Relaxed structures: MoSi4C5

One point defect at a time was put into MoSi4C5: C vacancy (site 3 of 5); Mo-on-Si antisite (site 2 of 4); Si vacancy (site 4 of 4). The perfect cell has 40 atoms. Its lattice was held, and the atoms relaxed.

A neutral C vacancy (site 3 of 5) in MoSi4C5 (P3m1), 40-atom cell, relaxed in PBEsol (VASP):
{"group": "P3m1", "cell": {"a": 6.175, "c": 13.091}, "sites": [["C", "1a", 0, 0, 0.7577], ["C", "1b", "1/3", "2/3", 0.5642], ["C", "1b", "1/3", "2/3", 0.9497], ["C", "1c", "2/3", "1/3", 0.3325], ["C", "3d", 0, 0.5, 0.758], ["C", "3d", 0.1619, 0.3238, 0.3317], ["C", "3d", 0.3332, 0.1666, 0.9506], ["C", "3d", 0.3333, 0.1667, 0.5658], ["C", "3d", 0.5014, 0.0029, 0.1397], ["Mo", "1b", "1/3", "2/3", 0.4005], ["Mo", "3d", 0.3362, 0.1681, 0.4054], ["Si", "1a", 0, 0, 0.6107], ["Si", "1a", 0, 0, 0.9968], ["Si", "1b", "1/3", "2/3", 0.8036], ["Si", "1c", "2/3", "1/3", 0.1892], ["Si", "3d", 0.0006, 0.5003, 0.9955], ["Si", "3d", 0.0013, 0.5007, 0.6102], ["Si", "3d", 0.1733, 0.3466, 0.1908], ["Si", "3d", 0.3328, 0.1664, 0.8033]]}

A neutral Mo-on-Si antisite (site 2 of 4) in MoSi4C5 (P3m1), 40-atom cell, relaxed in PBEsol (VASP):
{"group": "P3m1", "cell": {"a": 6.175, "c": 13.091}, "sites": [["C", "1a", 0, 0, 0.146], ["C", "1a", 0, 0, 0.7598], ["C", "1b", "1/3", "2/3", 0.5657], ["C", "1b", "1/3", "2/3", 0.9492], ["C", "1c", "2/3", "1/3", 0.3324], ["C", "3d", 0.0003, 0.5002, 0.142], ["C", "3d", 0.0016, 0.5008, 0.7563], ["C", "3d", 0.1667, 0.3335, 0.3346], ["C", "3d", 0.333, 0.1665, 0.5663], ["C", "3d", 0.3511, 0.1756, 0.946], ["Mo", "1a", 0, 0, 0.9924], ["Mo", "1b", "1/3", "2/3", 0.4045], ["Mo", "3d", 0.3349, 0.1674, 0.4049], ["Si", "1a", 0, 0, 0.6098], ["Si", "1b", "1/3", "2/3", 0.8029], ["Si", "1c", "2/3", "1/3", 0.1892], ["Si", "3d", 0.0005, 0.5003, 0.6091], ["Si", "3d", 0.0036, 0.5018, 0.9986], ["Si", "3d", 0.1682, 0.3363, 0.1912], ["Si", "3d", 0.3372, 0.1686, 0.8004]]}

A neutral Si vacancy (site 4 of 4) in MoSi4C5 (P3m1), 40-atom cell, relaxed in PBEsol (VASP):
{"group": "P3m1", "cell": {"a": 6.175, "c": 13.091}, "sites": [["C", "1a", 0, 0, 0.1429], ["C", "1a", 0, 0, 0.7628], ["C", "1b", "1/3", "2/3", 0.5656], ["C", "1b", "1/3", "2/3", 0.9501], ["C", "1c", "2/3", "1/3", 0.335], ["C", "3d", 0.1719, 0.3438, 0.3356], ["C", "3d", 0.335, 0.1675, 0.9501], ["C", "3d", 0.368, 0.184, 0.553], ["C", "3d", 0.5, 0, 0.143], ["C", "3d", 0.5003, 0.0006, 0.7568], ["Mo", "1b", "1/3", "2/3", 0.4059], ["Mo", "3d", 0.3297, 0.1649, 0.4074], ["Si", "1a", 0, 0, 0.9948], ["Si", "1b", "1/3", "2/3", 0.804], ["Si", "1c", "2/3", "1/3", 0.1895], ["Si", "3d", 0.005, 0.5025, 0.6126], ["Si", "3d", 0.1668, 0.3337, 0.1892], ["Si", "3d", 0.3283, 0.1641, 0.8022], ["Si", "3d", 0.5006, 0.0011, 0.9964]]}
